Relaxed structures: Al6AsSb5

In Al6AsSb5, one Sb atom in 20 (site 2 of 3) was replaced by P or Sn. All runs used one cell of 48 atoms, in which the atoms and the lattice relaxed.

Al6AsSb5 (C2), relaxed in r2SCAN:
{"group": "C2", "cell": {"a": 13.621, "b": 6.09, "c": 8.618, "beta": 108.41}, "sites": [["Al", "4c", 0.001, 0.9878, 0.7626], ["Al", "4c", 0.1583, 0.5163, 0.0779], ["Al", "4c", 0.1657, 0.4957, 0.5838], ["As", "2a", 0, 0.7513, 0], ["Sb", "2b", 0, 0.7513, 0.5], ["Sb", "4c", 0.165, 0.2494, 0.3276], ["Sb", "4c", 0.1667, 0.2495, 0.8382]]}

P substituting for Sb (site 2 of 3) in Al6AsSb5 (C2), 1 in 20, relaxed in r2SCAN:
48
Lattice="-2.7061 6.0603 8.1332 -2.704 -6.0599 8.1336 13.5588 -0.0023 0.0112" pbc="T T T"
Al 8.697 0.128 0.612
Al 12.909 -0.08 1.941
Sb 8.138 -1.526 2.642
Sb 1.381 1.459 2.704
Al 3.358 -0.163 3.56
Sb -1.288 -1.509 4.087
Sb 5.384 1.473 4.083
Al 7.442 -0.037 4.747
Al 0.843 -2.923 4.814
Al 0.665 2.997 4.75
P 2.732 -1.523 5.483
Sb 9.501 1.499 5.479
Al 4.576 -2.98 6.146
Al -2.042 -0.08 6.21
Al 4.732 2.946 6.203
Sb 0.029 -4.503 6.797
Sb 6.721 -1.526 6.808
Sb 0.033 1.466 6.808
Sb 6.769 4.541 6.823
Al 2.182 -0.038 7.346
Al 8.892 -2.923 7.513
Al 8.929 3.139 7.503
As 4.05 -4.489 8.097
As 4.049 1.469 8.093
As -2.669 4.554 8.119
As -2.708 -1.509 8.16
Al -0.765 -2.959 8.793
Al 6.002 0.093 8.772
Al -0.732 3.106 8.762
Sb 1.38 -1.52 9.41
Sb 8.152 -4.551 9.463
Sb 8.156 1.513 9.452
Sb 1.371 4.545 9.509
Al 3.41 2.924 10.038
Al 3.378 -3.131 10.077
Al -3.351 -0.045 10.089
Sb 5.387 -1.52 10.818
Sb -1.337 1.558 10.842
Al 7.466 -3.049 11.53
Al 0.709 -0.019 11.498
Al 7.517 3.016 11.528
Sb 9.5 -1.509 12.212
Sb 2.688 1.568 12.218
Al 4.717 0.006 12.902
Sb 0.016 -1.515 13.61
Sb 6.796 1.527 13.611
Al -4.731 -0.043 14.321
Al -0.58 0.105 15.666

P substituting for Sb (site 2 of 3) in Al6AsSb5 (C2), 1 in 20, relaxed in PBEsol:
48
Lattice="-2.703 6.0437 8.1138 -2.7047 -6.0425 8.1123 13.5192 0.0018 0" pbc="T T T"
Al 8.669 0.132 0.604
Al 12.874 -0.077 1.923
Sb 8.113 -1.519 2.627
Sb 1.378 1.454 2.696
Al 3.344 -0.165 3.553
Sb -1.287 -1.503 4.077
Sb 5.364 1.471 4.068
Al 7.416 -0.041 4.726
Al 0.659 2.987 4.735
Al 0.842 -2.91 4.801
P 2.718 -1.515 5.464
Sb 9.465 1.497 5.457
Al 4.549 -2.965 6.124
Al -2.044 -0.081 6.196
Al 4.71 2.942 6.183
Sb 0.02 -4.487 6.775
Sb 6.692 -1.52 6.784
Sb 0.028 1.461 6.789
Sb 6.745 4.532 6.801
Al 2.172 -0.041 7.318
Al 8.86 -2.908 7.486
Al 8.903 3.135 7.475
As 4.031 -4.472 8.068
As -2.707 -1.503 8.14
As 4.028 1.466 8.066
As -2.664 4.544 8.099
Al 5.977 0.095 8.744
Al -0.734 3.097 8.739
Al -0.774 -2.952 8.77
Sb 8.12 -4.535 9.428
Sb 1.367 -1.512 9.381
Sb 8.126 1.513 9.419
Sb 1.364 4.535 9.485
Al 3.36 -3.121 10.046
Al 3.4 2.916 10.006
Al -3.345 -0.044 10.063
Sb 5.361 -1.512 10.782
Sb -1.34 1.558 10.815
Al 7.43 -3.039 11.492
Al 0.697 -0.02 11.469
Al 7.488 3.011 11.491
Sb 9.459 -1.497 12.168
Sb 2.668 1.57 12.183
Al 4.692 0.008 12.861
Sb 0 -1.507 13.572
Sb 6.763 1.529 13.569
Al -4.731 -0.041 14.285
Al -0.591 0.107 15.622

Sn substituting for Sb (site 2 of 3) in Al6AsSb5 (C2), 1 in 20, relaxed in r2SCAN:
48
Lattice="-2.7104 6.1033 8.1589 -2.7171 -6.1084 8.1605 13.6211 0.0075 0.0175" pbc="T T T"
Al 8.761 0.093 0.66
Al 12.965 -0.065 1.965
Sb 8.164 -1.526 2.698
Sb 1.365 1.532 2.663
Al 3.409 -0.018 3.433
Sb 12.256 -1.525 4.093
Sb 5.454 1.545 4.08
Al 0.695 -3.062 4.771
Al 7.476 -0.019 4.785
Al 0.672 3.028 4.766
Sn 2.733 -1.548 5.493
Sb 9.549 1.527 5.501
Al 4.726 -3.116 6.242
Al -2.048 -0.074 6.215
Al 4.762 2.981 6.233
Sb -0.015 -4.596 6.835
Sb 6.807 -1.54 6.85
Sb 6.811 4.58 6.849
Sb 0.003 1.52 6.851
Al 8.966 -2.95 7.536
Al 2.186 0.112 7.498
Al 8.962 3.151 7.541
As 4.106 -4.588 8.18
As 10.908 -1.514 8.164
As 4.105 1.552 8.182
As 10.898 4.59 8.183
Al -0.766 -2.943 8.784
Al 6.044 0.102 8.797
Al -0.776 3.158 8.805
Sb 8.196 -4.579 9.494
Sb 1.393 -1.525 9.469
Sb 8.198 1.523 9.497
Sb 1.38 4.579 9.491
Al 3.442 -3.123 10.099
Al 10.247 -0.08 10.103
Al 3.435 2.989 10.117
Sb 5.461 -1.528 10.836
Sb -1.369 1.507 10.831
Al 7.52 -3.08 11.571
Al 0.711 -0.016 11.556
Al 7.515 3.027 11.57
Sb 9.546 -1.515 12.256
Sb 2.744 1.531 12.254
Al 4.773 -0.031 12.93
Sb 0.022 -1.536 13.652
Sb 6.835 1.519 13.66
Al -4.775 -0.088 14.389
Al -0.56 0.108 15.693

Sn substituting for Sb (site 2 of 3) in Al6AsSb5 (C2), 1 in 20, relaxed in PBEsol:
48
Lattice="-2.7056 6.0847 8.1332 -2.7084 -6.0871 8.1341 13.5851 0.0031 0.0167" pbc="T T T"
Al 8.738 0.09 0.659
Al 12.931 -0.066 1.96
Sb 8.144 -1.524 2.69
Sb 1.366 1.525 2.653
Al 3.4 -0.025 3.425
Sb 12.223 -1.524 4.079
Sb 5.438 1.541 4.065
Al 0.693 -3.05 4.754
Al 7.454 -0.021 4.769
Al 0.668 3.014 4.751
Sn 2.724 -1.543 5.481
Sb 9.521 1.519 5.484
Al 4.712 -3.105 6.218
Al -2.043 -0.07 6.192
Al 4.746 2.97 6.212
Sb -0.014 -4.581 6.812
Sb 6.789 -1.54 6.828
Sb 0 1.516 6.835
Sb 6.789 4.562 6.828
Al 8.943 -2.941 7.51
Al 2.177 0.113 7.47
Al 8.935 3.139 7.516
As 10.881 -1.512 8.136
As 4.099 -4.573 8.152
As 4.092 1.547 8.158
As 10.866 4.573 8.159
Al -0.761 -2.93 8.755
Al 6.027 0.101 8.766
Al -0.777 3.151 8.778
Sb 1.391 -1.518 9.437
Sb 8.178 -4.568 9.461
Sb 8.176 1.513 9.465
Sb 1.375 4.566 9.459
Al 3.434 -3.111 10.064
Al 10.22 -0.083 10.07
Al 3.422 2.981 10.086
Sb 5.451 -1.526 10.798
Sb -1.364 1.503 10.798
Al 7.501 -3.074 11.532
Al 0.709 -0.017 11.52
Al 7.491 3.012 11.533
Sb 9.522 -1.511 12.216
Sb 2.738 1.527 12.218
Al 4.759 -0.036 12.885
Sb 0.019 -1.531 13.609
Sb 6.813 1.51 13.617
Al -4.764 -0.085 14.344
Al -0.559 0.112 15.641
